Relaxed structures: Mg2AlInP2O10

One point defect at a time was put into Mg2AlInP2O10: O vacancy (site 5 of 10); O vacancy (site 7 of 10); Li interstitial. The perfect cell has 32 atoms. Its lattice was held, and the atoms relaxed.

A neutral O vacancy (site 5 of 10) in Mg2AlInP2O10 (P21), 32-atom cell, relaxed in PBEsol:
31
Lattice="0 5.6022 0.0032 0 -1.0677 7.1224 10.6491 0 0" pbc="T T T"
Mg 6.853 2.124 0.116
Mg 3.827 3.402 0.097
O 10.216 1.012 0.515
O 8.903 3.158 0.608
O 7.363 0.193 0.69
O 5.854 3.742 0.893
P 9.872 2.23 1.445
P 6.426 4.989 1.625
O 2.004 1.033 1.776
O 2.823 3.668 1.791
O 5.293 0.357 2.032
Al 1.571 2.603 2.383
In 3.388 -0.172 2.58
O 8.953 1.634 2.563
O 7.179 4.534 2.901
O 1.69 2.822 4.149
O 3.457 0.098 4.583
In 8.783 1.883 4.552
Al 7.089 4.718 4.662
O 10.645 1.278 5.158
O 5.456 4.262 5.203
O 7.368 0.7 5.336
O 8.347 3.701 5.282
P 1.083 2.323 5.493
P 4.307 -0.453 5.739
O 0.521 3.55 6.252
O 2.091 1.56 6.385
O 4.857 0.724 6.577
O 3.387 4.26 6.626
Mg 1.484 -0.402 6.987
Mg 9.178 3.964 7.044

A neutral O vacancy (site 7 of 10) in Mg2AlInP2O10 (P21), 32-atom cell, relaxed in PBEsol:
31
Lattice="0 5.6022 0.0032 0 -1.0677 7.1224 10.6491 0 0" pbc="T T T"
Mg 6.765 2.049 0.109
Mg 3.898 3.565 0.141
O 10.301 0.905 0.566
O 8.816 2.973 0.575
O 7.405 0.144 0.735
O 5.869 3.735 0.865
P 9.761 2.082 1.429
P 6.39 4.979 1.641
O 0.299 2.933 1.94
O 3.034 3.917 1.89
O 5.28 0.381 1.962
In 3.173 0.338 2.367
Al 1.972 2.729 2.529
O 8.973 1.488 2.605
O 7.094 4.49 2.936
O 1.886 2.882 4.296
O 3.342 0.079 4.526
In 8.846 1.745 4.612
Al 7.02 4.599 4.699
O 0.164 1.192 5.148
O 8.264 3.534 5.316
O 5.363 4.279 5.277
O 7.436 0.553 5.38
P 1.156 2.349 5.536
P 4.206 -0.37 5.697
O 0.393 3.534 6.163
Mg 1.325 -0.292 6.456
O 4.806 0.821 6.492
O 2.099 1.649 6.535
O 3.252 4.407 6.643
Mg 9.123 3.853 7.087

A neutral Li interstitial in Mg2AlInP2O10 (P21), 32-atom cell, relaxed in PBEsol:
33
Lattice="0 5.6022 0.0032 0 -1.0677 7.1224 10.6491 0 0" pbc="T T T"
Mg 6.89 2.182 0.071
O 10.128 1.01 0.545
O 8.731 3.11 0.485
O 7.279 0.212 0.729
O 5.859 3.708 0.981
P 9.63 2.207 1.381
P 6.353 5.01 1.685
O 1.98 0.852 1.829
O 3.201 3.303 1.83
Li 4.707 2.095 1.89
O 0.171 3.041 1.907
O 5.15 0.269 2.108
Al 1.784 2.46 2.447
O 8.742 1.692 2.523
In 3.144 5.142 2.948
O 7.136 4.567 2.951
O 1.811 2.761 4.211
In 8.757 1.959 4.531
O 3.893 0.561 4.699
Al 7.057 4.775 4.7
O 10.609 1.314 5.11
O 7.303 0.79 5.293
O 8.335 3.768 5.293
O 5.489 4.301 5.408
P 1.064 2.327 5.503
P 4.371 -0.313 5.856
O 0.48 3.569 6.225
O 2.013 1.558 6.455
O 3.285 4.364 6.485
O 4.871 0.706 6.927
Mg 1.446 -0.406 7.049
Mg 3.776 2.464 7.054
Mg 9.132 3.949 7.062
